Relaxed structures: SnTe

In SnTe, one Te atom in 16 was replaced by P, Se or Br. All runs used one cell of 32 atoms, in which the atoms and the lattice relaxed.

P substituting for Te in SnTe (Fm-3m), 1 in 16, relaxed in PBEsol (GPAW):
{"group": "R3m", "cell": {"a": 17.595, "c": 10.796}, "sites": [["P", "3a", 0, 0, 0.5011], ["Sn", "3a", 0, 0, 0.0004], ["Sn", "9b", 0.0746, 0.1492, 0.6488], ["Sn", "9b", 0.1593, 0.0797, 0.3398], ["Sn", "9b", 0.1667, 0.3335, 0.3346], ["Sn", "18c", 0.0018, 0.251, 0.998], ["Te", "9b", 0.0833, 0.1666, 0.1695], ["Te", "9b", 0.1664, 0.0832, 0.8354], ["Te", "9b", 0.1679, 0.3358, 0.8365], ["Te", "18c", 0.0002, 0.2497, 0.5029]]}

Br substituting for Te in SnTe (Fm-3m), 1 in 16, relaxed in PBEsol (GPAW):
{"group": "Im-3m", "cell": {"a": 12.567}, "sites": [["Br", "2a", 0, 0, 0], ["Sn", "8c", 0.25, 0.25, 0.25], ["Sn", "12d", 0, 0.25, 0.5], ["Sn", "12e", 0, 0, 0.2545], ["Te", "6b", 0, 0, 0.5], ["Te", "24h", 0, 0.2501, 0.2501]]}
